Relaxed structures: InGaN2

In InGaN2, one Ga atom in 9 (site 2 of 3) was replaced by Si, Ge or Sn. All runs used one cell of 36 atoms, in which the atoms and the lattice relaxed.

InGaN2 (Cm), relaxed in r2SCAN:
{"group": "Cm", "cell": {"a": 12.456, "b": 3.346, "c": 7.959, "beta": 104.88}, "sites": [["Ga", "2a", 0.1181, 0, 0.2203], ["Ga", "2a", 0.2179, 0.5, 0.9426], ["Ga", "2a", 0.2767, 0.5, 0.5534], ["In", "2a", 0.0628, 0, 0.6087], ["In", "2a", 0.3867, 0, 0.2775], ["In", "2a", 0.4405, 0, 0.89], ["N", "2a", 0.029, 0.5, 0.165], ["N", "2a", 0.0772, 0.5, 0.7751], ["N", "2a", 0.1918, 0, 0.4718], ["N", "2a", 0.2299, 0, 0.082], ["N", "2a", 0.331, 0.5, 0.8092], ["N", "2a", 0.3984, 0.5, 0.4442]]}

InGaN2 (Cm), relaxed in r2SCAN+D3(BJ)-ATM:
{"group": "Cm", "cell": {"a": 12.43, "b": 3.338, "c": 7.941, "beta": 104.88}, "sites": [["Ga", "2a", 0.1181, 0, 0.2203], ["Ga", "2a", 0.2179, 0.5, 0.9428], ["Ga", "2a", 0.2767, 0.5, 0.5534], ["In", "2a", 0.0629, 0, 0.6086], ["In", "2a", 0.3867, 0, 0.2774], ["In", "2a", 0.4405, 0, 0.89], ["N", "2a", 0.029, 0.5, 0.1651], ["N", "2a", 0.0772, 0.5, 0.7752], ["N", "2a", 0.1918, 0, 0.4718], ["N", "2a", 0.2299, 0, 0.0821], ["N", "2a", 0.3309, 0.5, 0.8092], ["N", "2a", 0.3985, 0.5, 0.4443]]}

Si substituting for Ga (site 2 of 3) in InGaN2 (Cm), 1 in 9, relaxed in r2SCAN:
36
Lattice="-2.0478 0 7.6602 -6.2413 -5.0038 -0.008 6.2413 -5.0038 0.008" pbc="T T T"
N -3.531 -5.004 0.629
N 2.71 -3.336 0.637
N 2.547 -6.672 0.721
N 0.123 -8.182 1.309
N 0.123 -5.162 1.309
N 0.022 -1.668 1.273
Si 1.031 -6.672 1.694
Ga -5.195 -4.992 1.692
Ga 1.046 -3.348 1.7
In -1.955 -8.324 2.116
In -1.955 -5.019 2.116
In -1.989 -1.668 2.114
N -2.187 -6.672 3.408
N 4.063 -4.997 3.401
N -2.179 -3.342 3.393
N 1.404 -6.672 3.459
N -4.818 -5.004 3.612
N 1.423 -3.335 3.62
Ga -3.925 -6.672 4.239
Ga 2.319 -4.989 4.224
Ga -3.922 -3.351 4.216
In -0.462 -6.672 4.641
In -6.708 -5.006 4.651
In -0.467 -3.334 4.659
N -0.627 -8.332 5.936
N -0.627 -5.011 5.936
N -0.62 -1.668 5.94
N -3.77 -6.672 6.201
N 2.447 -5.019 6.208
N -3.794 -3.32 6.2
In -2.566 -8.335 6.819
In -2.566 -5.008 6.819
In -2.554 -1.668 6.815
Ga -5.45 -6.672 7.214
Ga 0.765 -4.999 7.236
Ga -5.477 -3.34 7.228

Si substituting for Ga (site 2 of 3) in InGaN2 (Cm), 1 in 9, relaxed in PBEsol:
36
Lattice="-2.0489 0 7.6515 -6.2318 -4.9975 -0.0046 6.2318 -4.9975 0.0046" pbc="T T T"
N -3.525 -4.998 0.632
N 2.706 -3.331 0.637
N 2.546 -6.663 0.718
N 0.118 -8.177 1.305
N 0.118 -5.15 1.305
N 0.02 -1.666 1.269
Si 1.026 -6.663 1.692
Ga -5.19 -4.986 1.692
Ga 1.041 -3.343 1.697
In -1.951 -8.314 2.112
In -1.951 -5.013 2.112
In -1.983 -1.666 2.111
N -2.186 -6.663 3.402
N 4.054 -4.991 3.392
N -2.178 -3.338 3.387
N 1.397 -6.663 3.461
N -4.817 -4.999 3.612
N 1.415 -3.331 3.617
Ga -3.923 -6.663 4.237
Ga 2.311 -4.983 4.219
Ga -3.92 -3.346 4.215
In -0.466 -6.663 4.634
In -6.703 -5 4.648
In -0.471 -3.33 4.652
N -0.63 -8.322 5.927
N -0.63 -5.005 5.927
N -0.623 -1.666 5.931
N -3.765 -6.663 6.197
N 2.444 -5.013 6.201
N -3.788 -3.317 6.196
In -2.563 -8.325 6.811
In -2.563 -5.002 6.811
In -2.551 -1.666 6.807
Ga -5.443 -6.663 7.21
Ga 0.763 -4.993 7.228
Ga -5.468 -3.336 7.224

Si substituting for Ga (site 2 of 3) in InGaN2 (Cm), 1 in 9, relaxed in r2SCAN+D3(BJ)-ATM:
36
Lattice="-2.0432 0 7.6423 -6.2288 -4.991 -0.0084 6.2288 -4.991 0.0084" pbc="T T T"
N -3.524 -4.991 0.628
N 2.705 -3.328 0.636
N 2.542 -6.655 0.719
N 0.123 -8.162 1.307
N 0.123 -5.147 1.307
N 0.023 -1.664 1.27
Si 1.029 -6.655 1.691
Ga -5.185 -4.979 1.687
Ga 1.044 -3.339 1.695
In -1.951 -8.304 2.11
In -1.951 -5.006 2.11
In -1.984 -1.664 2.107
N -2.182 -6.655 3.4
N 4.054 -4.985 3.394
N -2.174 -3.333 3.386
N 1.402 -6.655 3.452
N -4.808 -4.991 3.603
N 1.421 -3.327 3.611
Ga -3.917 -6.655 4.229
Ga 2.314 -4.977 4.215
Ga -3.914 -3.341 4.207
In -0.46 -6.655 4.63
In -6.694 -4.993 4.639
In -0.465 -3.325 4.647
N -0.626 -8.311 5.923
N -0.626 -4.998 5.923
N -0.619 -1.664 5.927
N -3.763 -6.655 6.187
N 2.442 -5.007 6.194
N -3.787 -3.311 6.185
In -2.561 -8.315 6.804
In -2.561 -4.994 6.804
In -2.548 -1.664 6.799
Ga -5.439 -6.655 7.198
Ga 0.764 -4.987 7.22
Ga -5.465 -3.331 7.211

Ge substituting for Ga (site 2 of 3) in InGaN2 (Cm), 1 in 9, relaxed in r2SCAN:
36
Lattice="-2.0554 0 7.6905 -6.2565 -5.0243 -0.006 6.2565 -5.0243 0.006" pbc="T T T"
N -3.545 -5.027 0.628
N 2.712 -3.347 0.634
N 2.647 -6.699 0.672
N 0.065 -8.31 1.291
N 0.065 -5.088 1.291
N 0.028 -1.675 1.272
Ge 1.027 -6.699 1.698
Ga -5.212 -5.033 1.696
Ga 1.045 -3.341 1.702
In -1.988 -8.367 2.133
In -1.988 -5.031 2.133
In -1.97 -1.675 2.135
N -2.192 -6.699 3.42
N 4.069 -5.022 3.419
N -2.188 -3.352 3.413
N 1.416 -6.699 3.572
N -4.827 -5.025 3.626
N 1.429 -3.348 3.632
Ga -3.927 -3.369 4.249
Ga -3.935 -6.699 4.256
Ga 2.33 -5.005 4.255
In -0.481 -6.699 4.683
In -6.724 -5.026 4.671
In -0.467 -3.348 4.677
N -0.63 -8.374 5.963
N -0.63 -5.025 5.963
N -0.623 -1.675 5.959
N -3.78 -6.699 6.222
N 2.463 -5.036 6.229
N -3.793 -3.338 6.223
In -2.579 -8.375 6.834
In -2.579 -5.023 6.834
In -2.561 -1.675 6.84
Ga -5.465 -6.699 7.24
Ga 0.781 -5.007 7.249
Ga -5.476 -3.367 7.243

Ge substituting for Ga (site 2 of 3) in InGaN2 (Cm), 1 in 9, relaxed in PBEsol:
36
Lattice="-2.0566 0 7.6819 -6.2471 -5.0179 -0.0025 6.2471 -5.0179 0.0025" pbc="T T T"
N -3.54 -5.021 0.631
N 2.708 -3.343 0.634
N 2.647 -6.691 0.67
N 0.06 -8.305 1.285
N 0.06 -5.076 1.285
N 0.025 -1.673 1.268
Ge 1.022 -6.691 1.695
Ga -5.207 -5.027 1.697
Ga 1.04 -3.336 1.699
In -1.983 -8.357 2.13
In -1.983 -5.024 2.13
In -1.965 -1.673 2.132
N -2.191 -6.691 3.414
N 4.061 -5.016 3.409
N -2.187 -3.347 3.407
N 1.409 -6.691 3.573
N -4.826 -5.019 3.626
N 1.421 -3.344 3.629
Ga -3.925 -3.365 4.248
Ga -3.934 -6.691 4.254
Ga 2.322 -4.999 4.251
In -0.485 -6.691 4.676
In -6.718 -5.019 4.668
In -0.471 -3.344 4.67
N -0.633 -8.363 5.954
N -0.633 -5.018 5.954
N -0.626 -1.673 5.95
N -3.775 -6.691 6.218
N 2.46 -5.029 6.222
N -3.787 -3.334 6.22
In -2.576 -8.364 6.826
In -2.576 -5.017 6.826
In -2.559 -1.673 6.833
Ga -5.458 -6.691 7.236
Ga 0.779 -5.001 7.242
Ga -5.468 -3.362 7.239

Ge substituting for Ga (site 2 of 3) in InGaN2 (Cm), 1 in 9, relaxed in r2SCAN+D3(BJ)-ATM:
36
Lattice="-2.0507 0 7.6726 -6.2439 -5.0118 -0.0064 6.2439 -5.0118 0.0064" pbc="T T T"
N -3.538 -5.014 0.626
N 2.706 -3.339 0.633
N 2.642 -6.682 0.671
N 0.065 -8.29 1.288
N 0.065 -5.075 1.288
N 0.028 -1.671 1.269
Ge 1.025 -6.682 1.694
Ga -5.202 -5.02 1.691
Ga 1.042 -3.333 1.698
In -1.983 -8.347 2.127
In -1.983 -5.018 2.127
In -1.965 -1.671 2.128
N -2.187 -6.682 3.412
N 4.061 -5.01 3.412
N -2.183 -3.343 3.405
N 1.414 -6.682 3.564
N -4.817 -5.013 3.616
N 1.427 -3.34 3.623
Ga -3.928 -6.682 4.246
Ga 2.325 -4.993 4.246
Ga -3.919 -3.36 4.24
In -0.479 -6.682 4.672
In -6.709 -5.013 4.658
In -0.465 -3.34 4.665
N -0.621 -1.671 5.946
N -0.629 -8.353 5.95
N -0.629 -5.012 5.95
N -3.773 -6.682 6.208
N 2.457 -5.024 6.215
N -3.787 -3.329 6.209
In -2.574 -8.355 6.819
In -2.574 -5.01 6.819
In -2.556 -1.671 6.824
Ga -5.454 -6.682 7.223
Ga 0.779 -4.995 7.233
Ga -5.465 -3.358 7.226

Sn substituting for Ga (site 2 of 3) in InGaN2 (Cm), 1 in 9, relaxed in r2SCAN:
36
Lattice="-2.0667 0 7.7407 -6.2782 -5.06 -0.0026 6.2782 -5.06 0.0026" pbc="T T T"
N 2.805 -6.747 0.598
N -3.567 -5.063 0.625
N 2.711 -3.37 0.628
N -0.033 -8.522 1.263
N -0.033 -4.971 1.263
N 0.038 -1.687 1.269
Sn 1.01 -6.747 1.696
Ga -5.241 -5.099 1.701
Ga 1.037 -3.334 1.704
In -2.042 -8.446 2.162
In -2.042 -5.047 2.162
In -1.937 -1.687 2.164
N -2.194 -6.747 3.437
N 4.077 -5.069 3.447
N -2.201 -3.365 3.445
N -4.841 -5.059 3.648
N 1.433 -6.747 3.744
N 1.437 -3.374 3.65
Ga -3.951 -6.747 4.283
Ga 2.345 -5.04 4.307
Ga -3.934 -3.394 4.304
In -6.746 -5.06 4.707
In -0.468 -3.374 4.71
In -0.506 -6.747 4.754
N -0.631 -8.443 6.012
N -0.631 -5.051 6.012
N -0.627 -1.687 5.992
N -3.793 -6.747 6.259
N 2.492 -5.063 6.262
N -3.786 -3.371 6.26
In -2.597 -8.443 6.862
In -2.597 -5.051 6.862
In -2.576 -1.687 6.884
Ga -5.488 -6.747 7.284
Ga 0.813 -5.029 7.272
Ga -5.465 -3.404 7.269

Sn substituting for Ga (site 2 of 3) in InGaN2 (Cm), 1 in 9, relaxed in PBEsol:
36
Lattice="-2.068 0 7.7308 -6.2688 -5.0524 0.001 6.2688 -5.0524 -0.001" pbc="T T T"
N 2.803 -6.737 0.595
N -3.562 -5.056 0.629
N 2.707 -3.365 0.628
N -0.036 -8.511 1.259
N -0.036 -4.962 1.259
N 0.035 -1.684 1.265
Sn 1.007 -6.737 1.693
Ga -5.235 -5.091 1.702
Ga 1.034 -3.329 1.701
In -2.036 -8.433 2.158
In -2.036 -5.041 2.158
In -1.934 -1.684 2.161
N -2.194 -6.737 3.431
N 4.069 -5.06 3.437
N -2.2 -3.36 3.438
N -4.84 -5.052 3.648
N 1.429 -3.369 3.647
N 1.426 -6.737 3.743
Ga -3.95 -6.737 4.281
Ga 2.337 -5.031 4.3
Ga -3.932 -3.389 4.301
In -0.51 -6.737 4.745
In -6.741 -5.052 4.703
In -0.472 -3.368 4.702
N -0.634 -8.43 6.001
N -0.634 -5.043 6.001
N -0.631 -1.684 5.982
N -3.789 -6.737 6.254
N 2.488 -5.055 6.255
N -3.78 -3.365 6.256
In -2.594 -8.429 6.853
In -2.594 -5.044 6.853
In -2.573 -1.684 6.875
Ga -5.481 -6.737 7.28
Ga 0.81 -5.021 7.264
Ga -5.459 -3.399 7.264

Sn substituting for Ga (site 2 of 3) in InGaN2 (Cm), 1 in 9, relaxed in r2SCAN+D3(BJ)-ATM:
36
Lattice="-2.062 0 7.7224 -6.2651 -5.0477 -0.0029 6.2651 -5.0477 0.0029" pbc="T T T"
N 2.8 -6.73 0.596
N -3.56 -5.051 0.624
N 2.705 -3.362 0.627
N -0.033 -8.503 1.261
N -0.033 -4.958 1.261
N 0.039 -1.683 1.266
Sn 1.007 -6.73 1.692
Ga -5.23 -5.087 1.697
Ga 1.035 -3.326 1.7
In -2.037 -8.425 2.156
In -2.037 -5.035 2.156
In -1.932 -1.683 2.158
N -2.189 -6.73 3.43
N 4.069 -5.056 3.44
N -2.196 -3.356 3.437
N -4.83 -5.047 3.638
N 1.435 -3.366 3.641
N 1.43 -6.73 3.735
Ga -3.943 -6.73 4.273
Ga 2.339 -5.028 4.297
Ga -3.926 -3.385 4.294
In -0.504 -6.73 4.742
In -6.731 -5.047 4.695
In -0.466 -3.366 4.698
N -0.63 -8.422 5.998
N -0.63 -5.038 5.998
N -0.626 -1.683 5.978
N -3.786 -6.73 6.244
N 2.487 -5.051 6.248
N -3.778 -3.362 6.245
In -2.592 -8.422 6.846
In -2.592 -5.038 6.846
In -2.57 -1.683 6.868
Ga -5.476 -6.73 7.268
Ga 0.812 -5.017 7.256
Ga -5.454 -3.396 7.253
